Cubic ZrTaHf2 from first principles

This crystal was modelled from ZrTaNb2 (Fm-3m) by replacing Nb by Hf.

Method
We optimised the atoms and lattice with plane-wave r2SCAN in our DFT code, keeping the symmetry. For comparison we relaxed it with PBEsol (our DFT code).

Computing times, on virtual CPUs of a shared AMD EPYC server
Method | k-points | One run
r2SCAN (our DFT code) | 9×9×9 | 27 s on 1 CPU
PBEsol (our DFT code) | 9×9×9 | 22 s on 1 CPU
SCAN (VASP) | 9×9×9 | not given
TM (VASP) | 9×9×9 | not given
HSE06 (our DFT code) | 7×7×7 | 24 s on 4 CPUs
RPA@r2SCAN (VASP) | n/a | not given
One run is the wall time to compute the 4-atom cell from scratch, at fixed geometry with those k-points, plus any analysis of its bands, orbitals and charges, which differs between methods. The RPA's time for a cell covers about twenty starts of its program, on the primitive cell and several k-meshes, which count as one run.

A machine-learned potential finds that this structure, once disturbed, distorts and gains at least 63 meV per atom. The plasma energy is the unscreened one, from the bands' slopes on the Fermi surface, which was sampled on a fine grid of its own, and not on the k-mesh. It is not the plasmon's energy, which is shifted by transitions between bands. Among metals that have been measured, Drude fits to optical data mostly come within 10% of such values for simple and noble metals. They are up to about 40% lower for transition metals and their compounds, and lower still for strongly correlated ones. Spin-orbit coupling can matter with Hf and Ta: in tests on metals with 5d elements, it lowered the plasma energy by 5% typically and 17% at most. The product ρλ of resistivity and mean free path follows from the Fermi surface alone, which was sampled on a fine grid of its own, and not on the k-mesh. It assumes one mean free path λ for all electrons, and gives neither ρ nor λ by itself. The smaller it is, the less resistivity a thin film's or wire's surfaces add. As a guide to real films it is rough: among metals that have been measured, fits to resistivity against thickness match it for some, and are larger for most, at times tenfold. Spin-orbit coupling can matter with Hf and Ta: in tests on W and Pt, it raised ρλ by 10 to 25%.

Structure
The crystal is cubic (Fm-3m). Its primitive cell in POSCAR format:
ZrTaHf2
1.0
0 3.4776 3.4776
3.4776 0 3.4776
3.4776 3.4776 0
Zr Hf Ta
1 2 1
Direct
0 0 0
0.25 0.25 0.25
0.75 0.75 0.75
0.5 0.5 0.5

Properties
Formation energy (eV/atom): r2SCAN gives 0.197, PBEsol gives 0.157
Volume per atom (Å³): r2SCAN gives 21.03, PBEsol gives 20.31
Drude plasma energy (mean over directions), in eV: r2SCAN gives 6.11, PBEsol gives 6.64
Resistivity times mean free path, ρλ (mean over directions), in 10⁻¹⁶ Ω m²: r2SCAN gives 5.75, PBEsol gives 5.09

It has no band gap in r2SCAN, and the states at the Fermi level are mainly Hf d, Ta d and Zr d. It has none in HSE06 either.

Stability
At 0 K, PBEsol finds it unstable, with imaginary vibration at the zone centre (down to 27i cm⁻¹). In r2SCAN it is unstable against its elements. The RPA's numerical error is about 5 meV per atom in a crystal with a clear gap and 15 in one without, or at times three times that, so it doesn't resolve smaller differences. In RPA@r2SCAN (VASP), at the r2SCAN geometry, this crystal's formation energy from the elements is 0.194 eV/atom.